Relaxed structures: WVS2Se2

In WVS2Se2, one W atom in 4 was replaced by Nb, Sb or Bi. All runs used one cell of 24 atoms, in which the atoms and the lattice relaxed.

Nb substituting for W in WVS2Se2 (P3m1), 1 in 4, spin-polarized, relaxed in PBE+D3(BJ):
{"group": "P3m1", "cell": {"a": 6.479, "c": 12.09}, "sites": [["Nb", "1a", 0, 0, 0.2444], ["S", "1a", 0, 0, 0.6269], ["S", "1b", "1/3", "2/3", 0.1203], ["S", "3d", 0.0002, 0.5001, 0.6271], ["S", "3d", 0.3385, 0.1692, 0.1179], ["Se", "1a", 0, 0, 0.8793], ["Se", "1b", "1/3", "2/3", 0.3855], ["Se", "3d", 0.3368, 0.1684, 0.3878], ["Se", "3d", 0.5, 0.0001, 0.8794], ["V", "1b", "1/3", "2/3", 0.7433], ["V", "3d", 0.3333, 0.1667, 0.7432], ["W", "3d", 0.501, 0.0021, 0.2448]]}

Sb substituting for W in WVS2Se2 (P3m1), 1 in 4, spin-polarized, relaxed in PBE+D3(BJ):
{"group": "P3m1", "cell": {"a": 6.602, "c": 12.027}, "sites": [["S", "1a", 0, 0, 0.6264], ["S", "1b", "1/3", "2/3", 0.1242], ["S", "3d", 0.0006, 0.5003, 0.6266], ["S", "3d", 0.3568, 0.1784, 0.1162], ["Sb", "1a", 0, 0, 0.2426], ["Se", "1a", 0, 0, 0.877], ["Se", "1b", "1/3", "2/3", 0.386], ["Se", "3d", 0.0001, 0.5, 0.877], ["Se", "3d", 0.3532, 0.1766, 0.392], ["V", "1b", "1/3", "2/3", 0.7419], ["V", "3d", 0.3335, 0.1667, 0.7416], ["W", "3d", 0.5026, 0.0051, 0.2472]]}

Bi substituting for W in WVS2Se2 (P3m1), 1 in 4, spin-polarized, relaxed in PBE+D3(BJ):
{"group": "P3m1", "cell": {"a": 6.646, "c": 12.004}, "sites": [["Bi", "1a", 0, 0, 0.24], ["S", "1a", 0, 0, 0.6268], ["S", "1b", "1/3", "2/3", 0.1266], ["S", "3d", 0.0006, 0.5003, 0.6273], ["S", "3d", 0.3692, 0.1846, 0.1125], ["Se", "1a", 0, 0, 0.8773], ["Se", "1b", "1/3", "2/3", 0.3845], ["Se", "3d", 0.0007, 0.5003, 0.8768], ["Se", "3d", 0.3607, 0.1803, 0.3952], ["V", "1b", "1/3", "2/3", 0.7418], ["V", "3d", 0.3334, 0.1667, 0.7418], ["W", "3d", 0.5052, 0.0104, 0.2474]]}

Bi substituting for W in WVS2Se2 (P3m1), 1 in 4, spin-polarized, relaxed in r2SCAN+D3(BJ) (doubtful):
{"group": "P3m1", "cell": {"a": 6.72, "c": 12.37}, "sites": [["Bi", "1a", 0, 0, 0.241], ["S", "1a", 0, 0, 0.631], ["S", "1b", "1/3", "2/3", 0.1308], ["S", "3d", 0.0001, 0.5, 0.6311], ["S", "3d", 0.3666, 0.1833, 0.1186], ["Se", "1a", 0, 0, 0.8738], ["Se", "1b", "1/3", "2/3", 0.3776], ["Se", "3d", 0.0006, 0.5003, 0.8733], ["Se", "3d", 0.3591, 0.1796, 0.3872], ["V", "1b", "1/3", "2/3", 0.7432], ["V", "3d", 0.3332, 0.1666, 0.7438], ["W", "3d", 0.5057, 0.0114, 0.2469]]}
